Tetragonal Co4Al3SiGe4 from first principles

This crystal was built from CoSi2 (Fm-3m) by making a 1 + 1 superlattice of Si and Ge (001) planes, then replacing 75% of the Si by Al in an ordered pattern.

r2SCAN: meta-GGA DFT (VASP), gave the structure
PBEsol: plane-wave DFT (VASP), relaxed for itself
PET-OMat-S: machine-learned potential, relaxed for itself

Computing times, on virtual CPUs of a shared Intel Xeon server
Method | k-points | One run
r2SCAN (VASP) | 6×6×6 | not given
r2SCAN (GPAW) | 6×6×6 | 4.6 min on 8 CPUs
PBEsol (VASP) | 6×6×6 | not given
LAK (VASP) | 6×6×6 | not given
PET-OMat-S | n/a | under 1 s on 1 CPU
One run is the wall time to compute the 12-atom cell from scratch, at fixed geometry with those k-points, plus any analysis of its bands, orbitals and charges, which differs between methods.

The properties listed below are for a state with no moment on Co. The density of states is a broadened average over interpolated bands, and can be 20% or more from the value at the Fermi level itself.

data_Co4Al3SiGe4
_symmetry_space_group_name_H-M 'I-42m'
_symmetry_Int_Tables_number 121
_cell_length_a 5.582
_cell_length_b 5.582
_cell_length_c 10.978
_cell_angle_alpha 90
_cell_angle_beta 90
_cell_angle_gamma 90
loop_
_atom_site_label
_atom_site_fract_x
_atom_site_fract_y
_atom_site_fract_z
Ge1 0 0 0.2443
Al1 0 0.5 0
Ge2 0 0.5 0.25
Al2 0 0 0
Si1 0 0 0.5
Co1 0.2589 0.2589 0.1286

Formation energy (eV/atom): r2SCAN gives −0.185, PBEsol gives −0.313, PET-OMat-S gives −0.262
Volume per atom (Å³): r2SCAN gives 14.25, PBEsol gives 14.20, PET-OMat-S gives 14.75
Bulk modulus (GPa): PET-OMat-S gives 124
Density of states within 0.4 eV of E_F (states/eV per atom): r2SCAN gives 0.59, PBEsol gives 0.61

It has no band gap in r2SCAN, and the states at the Fermi level are mainly Co d.

At 0 K, PET-OMat-S finds no imaginary vibration at the zone centre. Its r2SCAN energy of mixing from CoSiGe and CoAlGe in the P4/nmm structure is −4 meV/atom.